Relaxed structures: Hf2Ti4In2C

One point defect at a time was put into Hf2Ti4In2C: In-on-Ti antisite; Ti-on-Hf antisite; Hf interstitial. The perfect cell has 36 atoms. Its lattice was held, and the atoms relaxed.

A neutral In-on-Ti antisite in Hf2Ti4In2C (I4/mmm), 36-atom cell, relaxed in r2SCAN:
{"group": "Imm2", "cell": {"a": 8.811, "b": 16.294, "c": 8.811}, "sites": [["C", "2a", 0, 0, 0.9958], ["C", "2b", 0, 0.5, 0.0003], ["C", "4d", 0, 0.2517, 0.5002], ["Hf", "4d", 0, 0.1151, 0.5016], ["Hf", "4d", 0, 0.1388, 0.0022], ["Hf", "4d", 0, 0.3613, 0.9984], ["Hf", "4d", 0, 0.3898, 0.4999], ["In", "2a", 0, 0, 0.2543], ["In", "8e", 0.2459, 0.3712, 0.749], ["In", "8e", 0.2492, 0.1246, 0.7495], ["Ti", "2a", 0, 0, 0.7529], ["Ti", "2b", 0, 0.5, 0.24], ["Ti", "2b", 0, 0.5, 0.7608], ["Ti", "4c", 0.2371, 0.5, 0.0007], ["Ti", "4c", 0.2383, 0, 0.9977], ["Ti", "4d", 0, 0.2483, 0.7389], ["Ti", "4d", 0, 0.2543, 0.2607], ["Ti", "8e", 0.2405, 0.2499, 0.5003]]}

A neutral In-on-Ti antisite in Hf2Ti4In2C (I4/mmm), 36-atom cell, relaxed in PBEsol:
{"group": "Imm2", "cell": {"a": 8.723, "b": 16.222, "c": 8.723}, "sites": [["C", "2a", 0, 0, 0.9955], ["C", "2b", 0, 0.5, 0.0003], ["C", "4d", 0, 0.2516, 0.5005], ["Hf", "4d", 0, 0.1155, 0.5022], ["Hf", "4d", 0, 0.1383, 0.0017], ["Hf", "4d", 0, 0.362, 0.9983], ["Hf", "4d", 0, 0.389, 0.4997], ["In", "2a", 0, 0, 0.2545], ["In", "8e", 0.246, 0.371, 0.7488], ["In", "8e", 0.2494, 0.1242, 0.7497], ["Ti", "2a", 0, 0, 0.7531], ["Ti", "2b", 0, 0.5, 0.2406], ["Ti", "2b", 0, 0.5, 0.7596], ["Ti", "4c", 0.2382, 0.5, 0.9988], ["Ti", "4c", 0.2392, 0, 0.9996], ["Ti", "4d", 0, 0.2482, 0.7399], ["Ti", "4d", 0, 0.2545, 0.2601], ["Ti", "8e", 0.2412, 0.2497, 0.5002]]}

A neutral Ti-on-Hf antisite in Hf2Ti4In2C (I4/mmm), 36-atom cell, relaxed in r2SCAN:
{"group": "I4mm", "cell": {"a": 8.811, "c": 16.294}, "sites": [["C", "2a", 0, 0, 0.4995], ["C", "2a", 0, 0, 0.996], ["C", "4b", 0, 0.5, 0.2498], ["Hf", "2a", 0, 0, 0.137], ["Hf", "2a", 0, 0, 0.3608], ["Hf", "2a", 0, 0, 0.6384], ["Hf", "4b", 0, 0.5, 0.1113], ["Hf", "4b", 0, 0.5, 0.3888], ["In", "8c", 0.2486, 0.2486, 0.8752], ["In", "8c", 0.2497, 0.2497, 0.6251], ["Ti", "2a", 0, 0, 0.8617], ["Ti", "8d", 0, 0.2386, 0.9993], ["Ti", "8d", 0, 0.239, 0.4996], ["Ti", "8d", 0, 0.2577, 0.7522], ["Ti", "8d", 0, 0.2613, 0.2503]]}

A neutral Ti-on-Hf antisite in Hf2Ti4In2C (I4/mmm), 36-atom cell, relaxed in PBEsol:
{"group": "I4mm", "cell": {"a": 8.723, "c": 16.222}, "sites": [["C", "2a", 0, 0, 0.4997], ["C", "2a", 0, 0, 0.9957], ["C", "4b", 0, 0.5, 0.2499], ["Hf", "2a", 0, 0, 0.136], ["Hf", "2a", 0, 0, 0.3616], ["Hf", "2a", 0, 0, 0.6379], ["Hf", "4b", 0, 0.5, 0.1121], ["Hf", "4b", 0, 0.5, 0.3881], ["In", "8c", 0.2484, 0.2484, 0.8752], ["In", "8c", 0.2496, 0.2496, 0.6251], ["Ti", "2a", 0, 0, 0.8627], ["Ti", "8d", 0, 0.2395, 0.9993], ["Ti", "8d", 0, 0.2399, 0.4995], ["Ti", "8d", 0, 0.2571, 0.7522], ["Ti", "8d", 0, 0.2604, 0.2502]]}

A neutral Hf interstitial in Hf2Ti4In2C (I4/mmm), 36-atom cell, relaxed in r2SCAN:
{"group": "Fmm2", "cell": {"a": 12.461, "b": 12.461, "c": 16.294}, "sites": [["C", "8c", 0, 0.2393, 0.0001], ["C", "8d", 0.2375, 0, 0.2521], ["Hf", "4a", 0, 0, 0.688], ["Hf", "8c", 0, 0.2371, 0.6388], ["Hf", "8c", 0, 0.2445, 0.8618], ["Hf", "8d", 0.2349, 0, 0.6142], ["Hf", "8d", 0.2425, 0, 0.3906], ["In", "4a", 0, 0, 0.1271], ["In", "4a", 0, 0, 0.3627], ["In", "4a", 0, 0, 0.5284], ["In", "4a", 0, 0, 0.8727], ["In", "8b", 0.25, 0.25, 0.1291], ["In", "8b", 0.25, 0.25, 0.3735], ["Ti", "16e", 0.1231, 0.123, 0.0017], ["Ti", "16e", 0.1264, 0.1246, 0.2494], ["Ti", "16e", 0.1328, 0.1571, 0.4976], ["Ti", "16e", 0.1471, 0.1234, 0.7577]]}

A neutral Hf interstitial in Hf2Ti4In2C (I4/mmm), 36-atom cell, relaxed in PBEsol:
{"group": "Fmm2", "cell": {"a": 12.336, "b": 12.336, "c": 16.222}, "sites": [["C", "8c", 0, 0.2417, 0.9986], ["C", "8d", 0.2378, 0, 0.2498], ["Hf", "4a", 0, 0, 0.7004], ["Hf", "8c", 0, 0.2344, 0.6367], ["Hf", "8c", 0, 0.242, 0.8612], ["Hf", "8d", 0.2323, 0, 0.6138], ["Hf", "8d", 0.2476, 0, 0.3882], ["In", "4a", 0, 0, 0.128], ["In", "4a", 0, 0, 0.3693], ["In", "4a", 0, 0, 0.5404], ["In", "4a", 0, 0, 0.8773], ["In", "8b", 0.25, 0.25, 0.1259], ["In", "8b", 0.25, 0.25, 0.374], ["Ti", "16e", 0.1216, 0.1229, 0.0032], ["Ti", "16e", 0.1253, 0.1241, 0.25], ["Ti", "16e", 0.1322, 0.1528, 0.4933], ["Ti", "16e", 0.1489, 0.1272, 0.7568]]}
